Relaxed structures: Sn3Te2S2

In Sn3Te2S2, a fraction x of the Te atoms was replaced by Se. Every composition used one cell of 14 atoms with 4 of these sites, and the atoms and the lattice relaxed.

Sn3Te2S2 (P-1), relaxed in PBEsol (VASP):
{"group": "P-1", "cell": {"a": 4.033, "b": 6.826, "c": 7.831, "alpha": 107.03, "beta": 104.89, "gamma": 90.12}, "sites": [["S", "2i", 0.15, 0.8517, 0.2999], ["Sn", "1a", 0, 0, 0], ["Sn", "2i", 0.252, 0.2413, 0.504], ["Te", "2i", 0.3941, 0.6832, 0.7889]]}

Sn3Se2S2 (P-1), relaxed in PBEsol (VASP):
{"group": "P-1", "cell": {"a": 3.896, "b": 6.742, "c": 7.779, "alpha": 111.87, "beta": 104.38, "gamma": 90.45}, "sites": [["S", "2i", 0.1389, 0.832, 0.2796], ["Se", "2i", 0.3779, 0.7099, 0.7659], ["Sn", "1a", 0, 0, 0], ["Sn", "2i", 0.2623, 0.2503, 0.5197]]}
